Relaxed structures: PdTi2Ge2

The amount of Pb in PdTi2Ge2 was varied, by putting it in place of one Ge atom in cells of 20 and 10 atoms. In each cell the atoms and the lattice relaxed.

PdTi2Ge2 (P4/mbm), relaxed in r2SCAN+rVV10 (VASP):
{"group": "P4/mbm", "cell": {"a": 6.44, "c": 3.779}, "sites": [["Ge", "4h", 0.1346, 0.3654, 0.5], ["Pd", "2b", 0, 0, 0.5], ["Ti", "4g", 0.1703, 0.6703, 0]]}

Pb substituting for Ge in PdTi2Ge2 (P4/mbm), 12.5% Pb, relaxed in r2SCAN (VASP):
{"group": "Imm2", "cell": {"a": 7.641, "b": 9.253, "c": 9.254}, "sites": [["Ge", "2a", 0, 0, 0.8556], ["Ge", "2b", 0, 0.5, 0.3691], ["Ge", "2b", 0, 0.5, 0.6336], ["Ge", "4d", 0, 0.1323, 0.4992], ["Ge", "4d", 0, 0.3625, 0.0031], ["Pb", "2a", 0, 0, 0.142], ["Pd", "4d", 0, 0.2502, 0.7478], ["Pd", "4d", 0, 0.2635, 0.2553], ["Ti", "4c", 0.2319, 0.5, 0.8404], ["Ti", "4c", 0.2496, 0, 0.669], ["Ti", "8e", 0.2437, 0.3262, 0.4925]]}

Pb substituting for Ge in PdTi2Ge2 (P4/mbm), 12.5% Pb, relaxed in PBEsol (VASP):
{"group": "Imm2", "cell": {"a": 7.579, "b": 9.196, "c": 9.188}, "sites": [["Ge", "2a", 0, 0, 0.8551], ["Ge", "2b", 0, 0.5, 0.3686], ["Ge", "2b", 0, 0.5, 0.6345], ["Ge", "4d", 0, 0.1329, 0.4994], ["Ge", "4d", 0, 0.3618, 0.0029], ["Pb", "2a", 0, 0, 0.1418], ["Pd", "4d", 0, 0.2504, 0.7481], ["Pd", "4d", 0, 0.2628, 0.2551], ["Ti", "4c", 0.233, 0.5, 0.8413], ["Ti", "4c", 0.2496, 0.5, 0.1681], ["Ti", "8e", 0.2438, 0.327, 0.4926]]}

Pb substituting for Ge in PdTi2Ge2 (P4/mbm), 25% Pb, relaxed in r2SCAN (VASP):
10
Lattice="0 0 3.8255 6.657 0.0349 0 0.0349 6.657 0" pbc="T T T"
Ti 2.273 1.319 0
Ti 5.538 2.227 0
Ti 1 4.311 0
Ti 4.665 5.619 0
Pd 6.555 0.09 1.913
Ge 4.27 0.959 1.913
Ge 0.883 2.41 1.913
Pd 3.401 3.244 1.913
Ge 5.756 4.229 1.913
Pb 2.429 5.74 1.913

Pb substituting for Ge in PdTi2Ge2 (P4/mbm), 25% Pb, relaxed in PBEsol (VASP):
10
Lattice="0 0 3.7978 6.6072 0.0258 0 0.0258 6.6072 0" pbc="T T T"
Ti 2.26 1.296 0
Ti 5.504 2.213 0
Ti 0.98 4.271 0
Ti 4.613 5.577 0
Pd 6.51 0.073 1.899
Ge 4.243 0.952 1.899
Ge 0.879 2.385 1.899
Pd 3.364 3.219 1.899
Ge 5.701 4.196 1.899
Pb 2.401 5.692 1.899

Pb substituting for Ge in PdTi2Ge2 (P4/mbm), 25% Pb, relaxed in r2SCAN+rVV10 (VASP):
10
Lattice="0 0 3.8264 6.6335 0.0404 0 0.0404 6.6335 0" pbc="T T T"
Ti 2.272 1.309 0
Ti 5.523 2.226 0
Ti 0.994 4.291 0
Ti 4.646 5.609 0
Pd 6.54 0.096 1.913
Ge 4.259 0.962 1.913
Ge 0.891 2.398 1.913
Pd 3.393 3.244 1.913
Ge 5.735 4.228 1.913
Pb 2.414 5.71 1.913
